CsAgH4N2 (Pm)

CsAgH4N2 was built from CsKH4N2 (Pm) by replacing K by Ag.

How was it computed?
Our DFT code relaxed the cell in PBEsol, with our DFT code's soft PAW datasets, plane waves to 420 eV, Gaussian smearing of 0.02 eV. That geometry also served for the hybrid HSE06 (our DFT code). A copy was also relaxed with the machine-learned potential PET-OMAD-S.

Computing times, on virtual CPUs of a shared Intel Xeon server
Method | k-points | One run
PBEsol (our DFT code) | 5×7×4 | 85 s on 1 CPU
rMS-RPBEl (VASP) | 5×7×4 | not given
HSE06 (our DFT code) | 3×4×3 | 1.8 min on 1 CPU
HSE12 (VASP) | 3×4×3 | not given
PET-OMAD-S | n/a | under 1 s on 1 CPU
One run is the wall time to compute the 8-atom cell from scratch, at fixed geometry with those k-points, plus any analysis of its bands, orbitals and charges, which differs between methods.

An atom moved by 1.6 Å as the cell relaxed, so its bonds may not be those that it was built with. The cell's proportions changed by 94% as it relaxed. A machine-learned potential finds that this structure, once disturbed, distorts and gains at least 154 meV per atom.

What does the calculation predict?
Property | Method and value
Band gap (eV) | PBEsol gives 1.19, HSE06 gives 2.39
Formation energy (eV/atom) | PBEsol gives −0.077, PET-OMAD-S gives −0.106
Volume per atom (Å³) | PBEsol gives 13.45, PET-OMAD-S gives 13.07
Harmonic-mean electron mass (m_e) | PBEsol gives 0.462
Harmonic-mean hole mass (m_e) | PBEsol gives 2.93
Mean electronic permittivity | PBEsol gives 4.04

In PBEsol the gap is indirect; the valence edge is mainly N p. r2SCAN in our DFT code has no result, as its relaxation didn't settle in 14 steps. The cohesive energies that follow leave out zero-point motion and spin-orbit coupling. Auxiliary-field quantum Monte Carlo (AFQMC, in our DFT code with VASP) gives a cohesive energy of 2.90 ± 0.07 eV/atom at the PBEsol geometry, while PBEsol gives 3.07, r2SCAN gives 2.87, Hartree-Fock gives 1.54 and the RPA on Hartree-Fock's orbitals gives 2.57.

What is known of its stability?
At 0 K, PBEsol finds it unstable, with imaginary vibration at the zone centre (down to 574i cm⁻¹).

Where are the atoms?
The crystal is monoclinic (Pm). Its primitive cell in fractional coordinates:
a, b, c = 6.014, 3.667, 7.017 Å; α, β, γ = 90°, 135.97°, 90°
H 0.4426 0.2813 0.7517
H 0.4426 0.7187 0.7517
H 0.0044 0.2145 0.6526
H 0.0044 0.7855 0.6526
N 0.9887 0 0.547
N 0.6009 0.5 0.8485
Ag 0.7189 0.5 0.2183
Cs 0.1914 0 0.2137